Relaxed structures: Ge2SSe

In Ge2SSe, every Ge atom was replaced by Sn or Pb. Each began in the structure of Ge2SSe, and the atoms and the lattice relaxed within its symmetry.

Ge2SSe (Pmn21), relaxed in LDA (SIESTA):
{"group": "Pmn2_1", "cell": {"a": 3.777, "b": 10.477, "c": 4.165}, "sites": [["Ge", "2a", 0, 0.1407, 0.3942], ["Ge", "2a", 0, 0.6274, 0.1191], ["S", "2a", 0, 0.3979, 0.0044], ["Se", "2a", 0, 0.8935, 0.4822]]}

Sn2SSe (Pmn21), relaxed in rVV10 (our DFT code):
{"group": "Pmn2_1", "cell": {"a": 4.156, "b": 11.699, "c": 4.516}, "sites": [["S", "2a", 0, 0.4005, 0.0185], ["Se", "2a", 0, 0.894, 0.4657], ["Sn", "2a", 0, 0.1334, 0.3839], ["Sn", "2a", 0, 0.6244, 0.1319]]}

Sn2SSe (Pmn21), relaxed in LDA (SIESTA):
{"group": "Pmn2_1", "cell": {"a": 4.075, "b": 11.239, "c": 4.251}, "sites": [["S", "2a", 0, 0.3954, 0.0236], ["Se", "2a", 0, 0.8936, 0.4646], ["Sn", "2a", 0, 0.1407, 0.4053], ["Sn", "2a", 0, 0.6275, 0.1066]]}

Pb2SSe (P4/nmm), relaxed in rVV10 (our DFT code):
{"group": "P4/nmm", "origin": 2, "cell": {"a": 4.337, "c": 12.303}, "sites": [["Pb", "2c", 0.25, 0.25, 0.3797], ["Pb", "2c", 0.25, 0.25, 0.8695], ["S", "2c", 0.25, 0.25, 0.6229], ["Se", "2c", 0.25, 0.25, 0.1262]]}

Pb2SSe (P4/nmm), relaxed in LDA (SIESTA):
{"group": "P4/nmm", "origin": 2, "cell": {"a": 4.228, "c": 11.993}, "sites": [["Pb", "2c", 0.25, 0.25, 0.3796], ["Pb", "2c", 0.25, 0.25, 0.8697], ["S", "2c", 0.25, 0.25, 0.6235], ["Se", "2c", 0.25, 0.25, 0.126]]}
